Relaxed structures: SnGe3Si8

One point defect at a time was put into SnGe3Si8: Si vacancy (site 4 of 8); Si vacancy (site 5 of 8); O interstitial. The perfect cell has 24 atoms. Its lattice was held, and the atoms relaxed.

SnGe3Si8 (P1), relaxed in r2SCAN:
24
Lattice="0.0014 -3.9307 6.4998 -0.0014 -3.9307 -6.4998 10.2338 1.9654 0.0022" pbc="T T T"
Ge 2.29 -3.931 -3.689
Ge 5.669 -1.965 -3.683
Ge 9.108 -3.931 -3.486
Si 1.184 -5.896 -2.821
Si 4.548 -3.931 -2.826
Si 1.184 -1.965 -2.821
Si 7.915 -1.966 -2.801
Si 1.301 -5.896 -0.453
Si 7.781 -5.897 -0.465
Si 1.301 -1.965 -0.453
Si 7.781 -1.966 -0.465
Si 4.545 -3.93 -0.426
Si 4.545 0.001 -0.426
Si 5.611 -5.896 0.381
Si 2.339 -3.93 0.371
Sn 9.108 -3.932 0.411
Si 5.611 -1.965 0.381
Si 2.339 0.001 0.371
Sn 9.108 -0.001 0.411
Ge 2.291 -3.931 2.811
Ge 5.671 -1.965 2.817
Ge 9.109 -3.931 3.014
Si 4.549 -3.931 3.674
Si 7.916 -1.966 3.699

SnGe3Si8 (P1), relaxed in PBE:
24
Lattice="0.0015 -3.9627 6.5425 -0.0015 -3.9627 -6.5425 10.316 1.9814 0.0023" pbc="T T T"
Ge 2.309 -3.962 -3.713
Ge 5.714 -1.981 -3.707
Ge 9.183 -3.963 -3.502
Si 1.197 -5.944 -2.836
Si 4.585 -3.963 -2.84
Si 1.197 -1.981 -2.836
Si 7.976 -1.982 -2.815
Si 1.316 -5.944 -0.456
Si 7.837 -5.945 -0.468
Si 1.316 -1.981 -0.456
Si 7.837 -1.982 -0.468
Si 4.581 -3.962 -0.429
Si 4.581 0.001 -0.429
Si 5.652 -5.944 0.377
Si 2.36 -3.962 0.367
Sn 9.181 -3.964 0.408
Si 5.652 -1.981 0.377
Si 2.36 0.001 0.367
Sn 9.181 -0.001 0.408
Ge 2.311 -3.962 2.83
Ge 5.715 -1.981 2.835
Ge 9.184 -3.963 3.041
Si 4.586 -3.963 3.702
Si 7.978 -1.982 3.727

A neutral Si vacancy (site 4 of 8) in SnGe3Si8 (P1), 24-atom cell, relaxed in r2SCAN:
23
Lattice="0.0014 -3.9307 6.4998 -0.0014 -3.9307 -6.4998 10.2338 1.9654 0.0022" pbc="T T T"
Ge 5.641 -1.867 -3.737
Ge 2.495 -3.916 -3.585
Ge 9.118 -3.911 -3.486
Si 1.226 -5.839 -2.798
Si 1.252 -2.001 -2.8
Si 7.881 -1.959 -2.81
Si 7.764 -5.901 -0.484
Si 4.498 -3.932 -0.488
Si 7.769 -1.967 -0.473
Si 1.303 -5.906 -0.431
Si 1.306 -1.949 -0.434
Si 4.514 -0.002 -0.407
Si 5.578 -5.866 0.326
Si 5.581 -1.999 0.331
Si 2.326 -3.927 0.378
Sn 9.102 -3.938 0.406
Sn 9.103 0.003 0.407
Si 2.33 0.003 0.458
Ge 2.238 -3.915 2.819
Ge 5.686 -2.101 2.759
Ge 9.147 -3.953 3.009
Si 4.476 -3.934 3.706
Si 7.921 -1.976 3.684

A neutral Si vacancy (site 4 of 8) in SnGe3Si8 (P1), 24-atom cell, relaxed in PBE:
23
Lattice="0.0015 -3.9627 6.5425 -0.0015 -3.9627 -6.5425 10.316 1.9814 0.0023" pbc="T T T"
Ge 5.626 -1.98 -3.733
Ge 2.56 -3.934 -3.627
Ge 9.203 -3.937 -3.497
Si 1.257 -5.868 -2.82
Si 1.26 -2.022 -2.826
Si 7.915 -1.988 -2.825
Si 7.821 -5.949 -0.485
Si 4.554 -3.966 -0.47
Si 7.823 -1.98 -0.474
Si 1.325 -5.946 -0.442
Si 1.331 -1.964 -0.45
Si 4.551 -0.001 -0.432
Si 5.622 -5.926 0.336
Si 5.622 -2.003 0.34
Si 2.354 -3.955 0.373
Sn 9.181 -3.968 0.407
Si 2.354 0.008 0.439
Sn 9.189 0.003 0.407
Ge 2.257 -3.943 2.838
Ge 5.697 -2.057 2.802
Ge 9.204 -3.993 3.039
Si 4.527 -3.975 3.715
Si 7.974 -1.985 3.713

A neutral Si vacancy (site 5 of 8) in SnGe3Si8 (P1), 24-atom cell, relaxed in r2SCAN:
23
Lattice="0.0014 -3.9307 6.4998 -0.0014 -3.9307 -6.4998 10.2338 1.9654 0.0022" pbc="T T T"
Ge 2.419 -3.932 -3.729
Ge 5.76 -1.958 -3.713
Ge 9.193 -3.898 -3.563
Si 1.292 -1.978 -2.87
Si 4.668 -3.928 -2.83
Si 7.991 -1.963 -2.784
Si 1.326 -5.925 -0.498
Si 7.892 -1.981 -0.453
Si 1.383 -1.942 -0.494
Si 4.666 -3.954 -0.432
Si 4.714 0.045 -0.446
Sn 9.014 -4.278 0.263
Si 2.377 -3.955 0.339
Si 2.462 0.024 0.323
Sn 9.072 0.284 0.27
Si 5.826 -5.871 0.364
Si 5.704 -1.959 0.384
Ge 2.385 -3.927 2.777
Ge 5.813 -1.958 2.846
Ge 9.204 -3.964 2.939
Si 1.28 -1.952 3.624
Si 4.655 -3.92 3.657
Si 8.104 -1.966 3.676

A neutral Si vacancy (site 5 of 8) in SnGe3Si8 (P1), 24-atom cell, relaxed in PBE:
23
Lattice="0.0015 -3.9627 6.5425 -0.0015 -3.9627 -6.5425 10.316 1.9814 0.0023" pbc="T T T"
Ge 2.438 -3.963 -3.755
Ge 5.808 -1.976 -3.754
Ge 9.262 -3.938 -3.579
Si 1.304 -1.993 -2.882
Si 4.706 -3.958 -2.847
Si 8.052 -1.98 -2.803
Si 1.346 -5.97 -0.503
Si 1.397 -1.958 -0.495
Si 7.945 -1.995 -0.46
Si 4.747 0.038 -0.453
Si 4.709 -3.991 -0.438
Si 5.89 -5.93 0.336
Sn 9.093 -4.293 0.262
Si 2.406 -3.986 0.333
Si 2.481 0.025 0.318
Sn 9.132 0.291 0.258
Si 5.745 -1.979 0.383
Ge 2.404 -3.96 2.793
Ge 5.859 -1.976 2.87
Ge 9.275 -3.987 2.973
Si 4.693 -3.958 3.681
Si 1.291 -1.968 3.65
Si 8.158 -1.981 3.762

A neutral O interstitial in SnGe3Si8 (P1), 24-atom cell, relaxed in r2SCAN:
25
Lattice="0.0014 -3.9307 6.4998 -0.0014 -3.9307 -6.4998 10.2338 1.9654 0.0022" pbc="T T T"
Ge 2.291 -3.83 -3.871
Ge 5.621 -1.939 -3.67
Ge 9.001 -3.926 -3.603
Si 4.477 -3.905 -2.833
Si 1.156 -1.959 -2.815
Si 7.863 -1.985 -2.792
O 1.194 -5.284 -1.623
Si 7.741 -5.858 -0.466
Si 7.76 -2.018 -0.463
Si 4.495 -3.904 -0.415
Si 1.29 -1.968 -0.438
Si 4.579 0.035 -0.437
Si 1.273 -5.779 -0.078
Si 2.359 0.042 0.25
Sn 9.049 -0.001 0.315
Si 5.584 -5.856 0.396
Si 5.593 -1.949 0.379
Sn 9.039 -3.95 0.544
Si 2.371 -3.834 0.579
Ge 5.63 -1.929 2.813
Ge 2.277 -3.864 2.959
Ge 9.041 -3.921 3.115
Si 1.096 -1.827 3.332
Si 4.552 -3.888 3.7
Si 7.862 -1.929 3.706

A neutral O interstitial in SnGe3Si8 (P1), 24-atom cell, relaxed in PBE:
25
Lattice="0.0015 -3.9627 6.5425 -0.0015 -3.9627 -6.5425 10.316 1.9814 0.0023" pbc="T T T"
Ge 2.311 -3.86 -3.902
Ge 5.664 -1.954 -3.694
Ge 9.07 -3.958 -3.622
Si 4.512 -3.935 -2.848
Si 1.166 -1.979 -2.829
Si 7.922 -2.001 -2.805
O 1.22 -5.317 -1.635
Si 7.795 -5.906 -0.469
Si 7.817 -2.037 -0.464
Si 4.532 -3.933 -0.418
Si 1.305 -1.987 -0.439
Si 4.617 0.036 -0.44
Si 1.29 -5.828 -0.076
Si 2.381 0.038 0.239
Sn 9.121 -0.001 0.31
Si 5.624 -5.902 0.392
Si 5.635 -1.964 0.375
Sn 9.111 -3.985 0.546
Si 2.395 -3.865 0.58
Ge 5.671 -1.943 2.83
Ge 2.296 -3.901 2.984
Ge 9.113 -3.953 3.147
Si 1.106 -1.843 3.35
Si 4.59 -3.92 3.729
Si 7.92 -1.944 3.735
